Relaxed structures: NiFe

The amount of V in NiFe was varied, by putting it in place of one Ni atom in cells of 32, 16 and 8 atoms. In each cell the atoms and the lattice relaxed.

V substituting for Ni in NiFe (P4/mmm), 6.25% V, spin-polarized, relaxed in r2SCAN (our DFT code) (doubtful):
{"group": "I4/mmm", "cell": {"a": 10.093, "c": 7.073}, "sites": [["Fe", "16k", 0.1246, 0.3754, 0.25], ["Fe", "16m", 0.1265, 0.1265, 0.2457], ["Ni", "2a", 0, 0, 0], ["Ni", "4c", 0, 0.5, 0], ["Ni", "8h", 0.2486, 0.2486, 0.5], ["Ni", "8i", 0, 0.2508, 0], ["Ni", "8j", 0, 0.2539, 0.5], ["V", "2b", 0, 0, 0.5]]}

V substituting for Ni in NiFe (P4/mmm), 6.25% V, spin-polarized, relaxed in PBEsol (our DFT code) (doubtful):
{"group": "I4/mmm", "cell": {"a": 9.892, "c": 7.065}, "sites": [["Fe", "16k", 0.1249, 0.3751, 0.25], ["Fe", "16m", 0.1254, 0.1254, 0.2486], ["Ni", "2a", 0, 0, 0], ["Ni", "4c", 0, 0.5, 0], ["Ni", "8h", 0.2491, 0.2491, 0.5], ["Ni", "8i", 0, 0.2505, 0], ["Ni", "8j", 0, 0.253, 0.5], ["V", "2b", 0, 0, 0.5]]}

V substituting for Ni in NiFe (P4/mmm), 6.25% V, spin-polarized, relaxed in r2SCAN+rVV10 (our DFT code) (doubtful):
{"group": "I4/mmm", "cell": {"a": 10.056, "c": 7.048}, "sites": [["Fe", "16k", 0.1246, 0.3754, 0.25], ["Fe", "16m", 0.1265, 0.1265, 0.2459], ["Ni", "2a", 0, 0, 0], ["Ni", "4c", 0, 0.5, 0], ["Ni", "8h", 0.2486, 0.2486, 0.5], ["Ni", "8i", 0, 0.2508, 0], ["Ni", "8j", 0, 0.2539, 0.5], ["V", "2b", 0, 0, 0.5]]}

V substituting for Ni in NiFe (P4/mmm), 12.5% V, spin-polarized, relaxed in r2SCAN (our DFT code) (doubtful):
{"group": "I4/mmm", "cell": {"a": 7.156, "c": 7.084}, "sites": [["Fe", "16n", 0, 0.2521, 0.2528], ["Ni", "2b", 0, 0, 0.5], ["Ni", "4c", 0, 0.5, 0], ["Ni", "8h", 0.2463, 0.2463, 0.5], ["V", "2a", 0, 0, 0]]}

V substituting for Ni in NiFe (P4/mmm), 12.5% V, spin-polarized, relaxed in PBEsol (our DFT code) (doubtful):
{"group": "I4/mmm", "cell": {"a": 7.008, "c": 7.06}, "sites": [["Fe", "16n", 0, 0.2507, 0.2507], ["Ni", "2b", 0, 0, 0.5], ["Ni", "4c", 0, 0.5, 0], ["Ni", "8h", 0.2468, 0.2468, 0.5], ["V", "2a", 0, 0, 0]]}

V substituting for Ni in NiFe (P4/mmm), 12.5% V, spin-polarized, relaxed in r2SCAN+rVV10 (our DFT code) (doubtful):
{"group": "I4/mmm", "cell": {"a": 7.131, "c": 7.058}, "sites": [["Fe", "16n", 0, 0.252, 0.2527], ["Ni", "2b", 0, 0, 0.5], ["Ni", "4c", 0, 0.5, 0], ["Ni", "8h", 0.2463, 0.2463, 0.5], ["V", "2a", 0, 0, 0]]}

V substituting for Ni in NiFe (P4/mmm), 25% V, spin-polarized, relaxed in r2SCAN (our DFT code) (doubtful):
{"group": "I4/mmm", "cell": {"a": 5.091, "c": 7.101}, "sites": [["Fe", "8f", 0.25, 0.25, 0.25], ["Ni", "2a", 0, 0, 0], ["Ni", "4c", 0, 0.5, 0], ["V", "2b", 0, 0, 0.5]]}

V substituting for Ni in NiFe (P4/mmm), 25% V, spin-polarized, relaxed in PBEsol (our DFT code) (doubtful):
{"group": "I4/mmm", "cell": {"a": 4.977, "c": 7.047}, "sites": [["Fe", "8f", 0.25, 0.25, 0.25], ["Ni", "2b", 0, 0, 0.5], ["Ni", "4c", 0, 0.5, 0], ["V", "2a", 0, 0, 0]]}

V substituting for Ni in NiFe (P4/mmm), 25% V, spin-polarized, relaxed in LDA (VASP) (doubtful):
{"group": "I4/mmm", "cell": {"a": 4.872, "c": 7.024}, "sites": [["Fe", "8f", 0.25, 0.25, 0.25], ["Ni", "2b", 0, 0, 0.5], ["Ni", "4c", 0, 0.5, 0], ["V", "2a", 0, 0, 0]]}

V substituting for Ni in NiFe (P4/mmm), 25% V, spin-polarized, relaxed in r2SCAN+rVV10 (our DFT code) (doubtful):
{"group": "I4/mmm", "cell": {"a": 5.072, "c": 7.077}, "sites": [["Fe", "8f", 0.25, 0.25, 0.25], ["Ni", "2b", 0, 0, 0.5], ["Ni", "4c", 0, 0.5, 0], ["V", "2a", 0, 0, 0]]}
